Computed properties of RuWO5 (P4/mmm)

This crystal was built from TiWO5 (I4mm; itself made from Ta2O5 by substitution) by replacing Ti by Sn, then replacing Sn by Ru, then rearranging the Ru and W atoms into a pattern of space group P4/mmm.

How was it computed?
Structure relaxed by PBEsol in a DFT program. Relaxed separately: the machine-learned potential MACE-MPA-0.

Computing times, on virtual CPUs of a shared Intel Xeon (Granite Rapids) server
Method | k-points | One run
PBEsol | 6×6×4 | 2.1 min on 2 CPUs
r2SCAN | 6×6×4 | 3.5 min on 2 CPUs
HSE06 | 3×3×2 | 6.2 min on 2 CPUs
MACE-MPA-0 | n/a | under 1 s on 1 CPU
One run is the wall time to compute the 14-atom cell from scratch, at fixed geometry with those k-points, plus any analysis of its bands, orbitals and charges, which differs between methods.

A machine-learned potential finds that this structure, once disturbed, distorts and gains at least 29 meV per atom. The density of states is a broadened average over interpolated bands, and can be 20% or more from the value at the Fermi level itself. Bulk RuWO5 (P4/mmm order) was computed with parallel spins. At its relaxed geometry under PBEsol, the lower of two antiparallel starts ends within 15 meV per magnetic atom, so the true order is left open.

What does the calculation predict?
Property | Method and value
Formation energy (eV/atom) | PBEsol gives −1.384
Spin moment per atom (μB) | PBEsol gives 0.18
Volume per atom (Å³) | PBEsol gives 17.06, MACE-MPA-0 gives 17.51
Density of states within 0.4 eV of E_F (states/eV per atom) | PBEsol gives 0.49

It has no band gap in PBEsol, and the states at the Fermi level are mainly Ru d and O p. r2SCAN in a DFT program disagrees on the density of states within 0.4 eV of E_F, giving 0.35 states/eV per atom.

What is known of its stability?
At 0 K, MACE-MPA-0 finds it unstable, with imaginary vibration at the zone centre (down to 160i cm⁻¹). In PBEsol another ordering, of space group P4/nmm, lies 56 meV/atom lower.

Where are the atoms?
The crystal is tetragonal (P4/mmm). Its primitive cell in extended XYZ format, in Å:
14
Lattice="0 0 -5.211 5.211 0 0 0 -8.7939 0" pbc="T T T"
O 0 -0.032 0
O 2.606 -4.429 -2.606
O 3.883 -6.688 -1.328
O 1.328 -2.17 -3.883
O 1.328 -6.688 -3.883
O 3.883 -2.17 -1.328
O 1.328 -2.17 -1.328
O 3.883 -6.688 -3.883
O 1.328 -6.688 -1.328
O 3.883 -2.17 -3.883
Ru 0 -1.854 0
Ru 0 -7.005 0
W 2.606 -6.288 -2.606
W 2.606 -2.57 -2.606